Al2NP (P4/mmm)

This crystal was built from In2NP (P4/mmm; itself made from InP by substitution) by replacing In by Al.

Structure relaxed by PBEsol in the program VASP. Relaxed separately: the machine-learned potential PET-MAD-S 1.6.

Computing times, on virtual CPUs of a shared server
Method | k-points | One run
PBEsol (VASP) | 11×11×8 | 57 s on 1 CPU
r2SCAN (VASP) | 11×11×8 | 5.3 min on 1 CPU
PET-MAD-S 1.6 | n/a | under 1 s on 1 CPU
One run is the wall time to compute the 4-atom cell from scratch, at fixed geometry with those k-points, plus any analysis of its bands, orbitals and charges, which differs between methods.

A machine-learned potential finds that this structure, once disturbed, distorts and gains at least 360 meV per atom. The density of states is a broadened average over interpolated bands, and can be 20% or more from the value at the Fermi level itself. The formation energy's elemental references include orthorhombic P.

The crystal is tetragonal (P4/mmm). Its primitive cell in fractional coordinates:
a, b, c = 3.285, 3.285, 4.605 Å; α, β, γ = 90°, 90°, 90°
N 0.5 0.5 0
P 0 0 0.5
Al 0 0 0
Al 0.5 0.5 0.5

Formation energy (eV/atom): PBEsol gives −0.281, PET-MAD-S 1.6 gives −0.282
Volume per atom (Å³): PBEsol gives 12.43, PET-MAD-S 1.6 gives 12.35
Bulk modulus (GPa): PET-MAD-S 1.6 gives 162
Density of states at E_F (states/eV per atom): PBEsol gives 0.14
Highest phonon at Γ (cm⁻¹): PBEsol gives 546, PET-MAD-S 1.6 gives 585

It has no band gap in PBEsol, and the states at the Fermi level are mainly N p and P p.

At 0 K, PBEsol finds it unstable, with imaginary vibration at the zone centre (down to 286i cm⁻¹).